Relaxed structures: CdHgSe2

The Hg and Cd atoms of CdHgSe2 were arranged in different patterns on the sites that they share. All patterns used one cell of 16 atoms with 8 of these sites, and the atoms and the lattice relaxed.

CdHgSe2 (P4/mmm), relaxed in r2SCAN:
{"group": "P4/mmm", "cell": {"a": 4.042, "c": 5.711}, "sites": [["Cd", "1d", 0.5, 0.5, 0.5], ["Hg", "1a", 0, 0, 0], ["Se", "1b", 0, 0, 0.5], ["Se", "1c", 0.5, 0.5, 0]]}

CdHgSe2 (Imma), unstable to distortion according to a learned potential, relaxed in r2SCAN:
{"group": "Imma", "cell": {"a": 8.014, "b": 11.664, "c": 8.138}, "sites": [["Cd", "4a", 0, 0, 0], ["Cd", "4c", 0.25, 0.25, 0.25], ["Hg", "4b", 0, 0, 0.5], ["Hg", "4d", 0.25, 0.25, 0.75], ["Se", "4e", 0, 0.25, 0.4782], ["Se", "4e", 0, 0.25, 0.9585], ["Se", "8g", 0.25, 0.0146, 0.25]]}

CdHgSe2 (Imma), unstable to distortion according to a learned potential, relaxed in PBEsol:
{"group": "Imma", "cell": {"a": 7.947, "b": 11.456, "c": 8.043}, "sites": [["Cd", "4a", 0, 0, 0], ["Cd", "4c", 0.25, 0.25, 0.25], ["Hg", "4b", 0, 0, 0.5], ["Hg", "4d", 0.25, 0.25, 0.75], ["Se", "4e", 0, 0.25, 0.484], ["Se", "4e", 0, 0.25, 0.9646], ["Se", "8g", 0.25, 0.0138, 0.25]]}

CdHgSe2 (R-3m), relaxed in r2SCAN:
{"group": "R-3m", "cell": {"a": 4.046, "c": 19.792}, "sites": [["Cd", "3b", 0, 0, 0.5], ["Hg", "3a", 0, 0, 0], ["Se", "6c", 0, 0, 0.2481]]}

CdHgSe2 (R-3m), relaxed in PBEsol:
{"group": "R-3m", "cell": {"a": 4.001, "c": 19.566}, "sites": [["Cd", "3b", 0, 0, 0.5], ["Hg", "3a", 0, 0, 0], ["Se", "6c", 0, 0, 0.2483]]}

CdHgSe2 (Fd-3m), unstable to distortion according to a learned potential, relaxed in r2SCAN:
{"group": "Fd-3m", "origin": 2, "cell": {"a": 11.438}, "sites": [["Cd", "16d", 0, 0, 0.5], ["Hg", "16c", 0, 0, 0], ["Se", "32e", 0.0019, 0.0019, 0.7481]]}

CdHgSe2 (Fd-3m), unstable to distortion according to a learned potential, relaxed in PBEsol:
{"group": "Fd-3m", "origin": 2, "cell": {"a": 11.31}, "sites": [["Cd", "16d", 0, 0, 0.5], ["Hg", "16c", 0, 0, 0], ["Se", "32e", 0.0017, 0.0017, 0.7483]]}
